Relaxed structures: SrMg2Sn2

One point defect at a time was put into SrMg2Sn2: Mg vacancy (4-fold site); Sn-on-Mg antisite (5-fold site); Sr interstitial. The perfect cell has 30 atoms. Its lattice was held, and the atoms relaxed.

A neutral Mg vacancy (4-fold site) in SrMg2Sn2 (P4/nmm), 30-atom cell, relaxed in r2SCAN:
29
Lattice="-4.7901 -4.7901 0 -9.5803 4.7901 0 0 0 -12.1629" pbc="T T T"
Sn -4.779 -2.442 -10.543
Sn -9.576 2.407 -10.522
Sn -4.79 2.378 -10.514
Sr -2.314 -0.088 -9.259
Sr -11.99 -0.086 -9.24
Sr -7.168 -0.095 -9.164
Mg -4.73 -2.536 -7.793
Mg -9.54 2.205 -7.779
Mg -4.736 2.199 -7.763
Sn -7.127 -2.255 -6.084
Sn -2.35 -2.232 -6.086
Sn -9.624 -0.187 -6.108
Sn -4.858 -0.166 -6.072
Sn -7.147 2.561 -6.086
Sn -9.626 4.639 -6.086
Mg -11.988 0.177 -4.391
Mg -7.263 0.167 -4.413
Mg -2.471 0.153 -4.385
Sr -9.616 -2.318 -3.012
Sr -4.816 -2.355 -2.935
Sr -9.606 2.539 -2.909
Sn -7.192 0.011 -1.662
Sn -12.003 0.024 -1.642
Sn -2.371 0.014 -1.642
Mg -7.161 -2.427 -0.006
Mg -9.592 0.018 -0.003
Mg -4.776 -0.01 -0.008
Mg -11.97 2.394 -0.006
Mg -7.219 2.421 -0.007

A neutral Mg vacancy (4-fold site) in SrMg2Sn2 (P4/nmm), 30-atom cell, relaxed in PBEsol:
29
Lattice="-4.7448 -4.7448 0 -9.4903 4.7454 0 0 0 -12.1345" pbc="T T T"
Sn -4.738 -2.482 -10.537
Sn -4.747 2.362 -10.483
Sn -9.485 2.458 -10.518
Sr -11.858 -0.072 -9.184
Sr -2.316 -0.078 -9.196
Sr -7.093 -0.086 -9.13
Mg -4.684 -2.498 -7.794
Mg -9.444 2.212 -7.787
Mg -4.692 2.205 -7.748
Sn -7.056 -2.262 -6.073
Sn -2.324 -2.24 -6.075
Sn -9.539 -0.148 -6.087
Sn -4.803 -0.143 -6.06
Sn -7.084 2.516 -6.074
Sn -9.539 4.62 -6.069
Mg -7.19 0.142 -4.4
Mg -2.447 0.13 -4.351
Mg -11.888 0.151 -4.359
Sr -9.529 -2.302 -3.016
Sr -4.77 -2.328 -2.958
Sr -9.518 2.478 -2.948
Sn -7.122 0.007 -1.663
Sn -11.956 0.016 -1.619
Sn -2.279 0.011 -1.619
Mg -7.105 -2.393 -0.006
Mg -9.515 0.034 -0.003
Mg -4.715 -0.024 -0.007
Mg -11.856 2.374 -0.006
Mg -7.141 2.39 -0.008

A neutral Sn-on-Mg antisite (5-fold site) in SrMg2Sn2 (P4/nmm), 30-atom cell, relaxed in r2SCAN:
{"group": "Cmm2", "cell": {"a": 6.774, "b": 20.323, "c": 12.163}, "sites": [["Mg", "2a", 0, 0, 0.6326], ["Mg", "4c", 0.25, 0.25, 0.0004], ["Mg", "4e", 0, 0.169, 0.3626], ["Mg", "4e", 0, 0.3327, 0.6356], ["Mg", "8f", 0.2462, 0.0845, 0.9985], ["Sn", "2a", 0, 0, 0.8605], ["Sn", "2b", 0, 0.5, 0.1327], ["Sn", "2b", 0, 0.5, 0.3667], ["Sn", "4c", 0.25, 0.25, 0.4997], ["Sn", "4e", 0, 0.1667, 0.138], ["Sn", "4e", 0, 0.3335, 0.8619], ["Sn", "8f", 0.2429, 0.0871, 0.5008], ["Sr", "2a", 0, 0, 0.258], ["Sr", "2b", 0, 0.5, 0.7439], ["Sr", "4e", 0, 0.1683, 0.7511], ["Sr", "4e", 0, 0.3336, 0.255]]}

A neutral Sn-on-Mg antisite (5-fold site) in SrMg2Sn2 (P4/nmm), 30-atom cell, relaxed in PBEsol:
{"group": "Cmm2", "cell": {"a": 6.71, "b": 20.132, "c": 12.134}, "sites": [["Mg", "2a", 0, 0, 0.6343], ["Mg", "4c", 0.25, 0.25, 0.0003], ["Mg", "4e", 0, 0.1692, 0.3619], ["Mg", "4e", 0, 0.3331, 0.6365], ["Mg", "8f", 0.2468, 0.0843, 0.9979], ["Sn", "2a", 0, 0, 0.8601], ["Sn", "2b", 0, 0.5, 0.1321], ["Sn", "2b", 0, 0.5, 0.365], ["Sn", "4c", 0.25, 0.25, 0.5005], ["Sn", "4e", 0, 0.1665, 0.1384], ["Sn", "4e", 0, 0.3333, 0.8612], ["Sn", "8f", 0.2422, 0.0868, 0.501], ["Sr", "2a", 0, 0, 0.2575], ["Sr", "2b", 0, 0.5, 0.7454], ["Sr", "4e", 0, 0.1682, 0.7511], ["Sr", "4e", 0, 0.3339, 0.2548]]}

A neutral Sr interstitial in SrMg2Sn2 (P4/nmm), 30-atom cell, relaxed in r2SCAN:
31
Lattice="-4.7901 -4.7901 0 -9.5803 4.7901 0 0 0 -12.1629" pbc="T T T"
Mg -4.76 -4.711 -12.097
Mg -2.364 -2.316 -12.097
Sr -7.121 0.112 -10.691
Sn -9.533 -2.299 -10.559
Sn -4.798 -2.284 -10.473
Sn -9.518 2.436 -10.473
Sr -11.95 0.052 -9.045
Sr -2.391 0.073 -9.045
Sr -7.216 0.018 -7.771
Mg -9.599 -2.365 -7.665
Mg -4.794 -2.327 -7.686
Mg -9.56 2.44 -7.686
Sn -4.788 -4.736 -6.128
Sn -2.389 -2.345 -6.128
Sn -7.188 -2.533 -5.951
Sn -9.767 0.045 -5.951
Sn -4.622 0.043 -5.949
Sn -7.191 2.612 -5.949
Mg -7.187 0.047 -4.488
Mg -2.278 -0.071 -4.418
Mg -12.095 0.165 -4.418
Sr -9.573 -2.339 -3.208
Sr -4.799 -2.323 -3.212
Sr -9.557 2.435 -3.212
Sn -2.227 -0.05 -1.739
Sn -7.154 0.079 -1.709
Sn -12.074 0.217 -1.739
Mg -7.106 -2.523 -0.197
Mg -4.535 0.028 -0.211
Mg -9.756 0.127 -0.197
Mg -7.206 2.699 -0.211

A neutral Sr interstitial in SrMg2Sn2 (P4/nmm), 30-atom cell, relaxed in PBEsol:
31
Lattice="-4.7448 -4.7448 0 -9.4903 4.7454 0 0 0 -12.1345" pbc="T T T"
Mg -4.704 -4.657 -12.049
Mg -2.332 -2.284 -12.049
Sr -7.027 0.139 -10.666
Sn -9.421 -2.256 -10.54
Sn -4.753 -2.247 -10.439
Sn -9.413 2.413 -10.439
Sr -11.836 0.051 -9.035
Sr -2.37 0.075 -9.035
Sr -7.174 -0.008 -7.764
Mg -4.765 -2.298 -7.678
Mg -9.464 2.401 -7.678
Mg -4.788 2.378 -7.677
Sn -4.752 -4.697 -6.124
Sn -2.372 -2.331 -6.124
Sn -7.141 -2.512 -5.929
Sn -9.678 0.025 -5.929
Sn -4.606 0.038 -5.923
Sn -7.128 2.56 -5.923
Mg -7.133 0.033 -4.461
Mg -2.263 -0.086 -4.401
Mg -11.996 0.158 -4.401
Sr -9.487 -2.321 -3.178
Sr -4.76 -2.299 -3.195
Sr -9.465 2.405 -3.195
Sn -2.172 -0.057 -1.743
Sn -7.075 0.09 -1.702
Sn -11.967 0.249 -1.743
Mg -7.025 -2.484 -0.208
Mg -4.476 0.036 -0.224
Mg -9.65 0.14 -0.208
Mg -7.13 2.69 -0.224
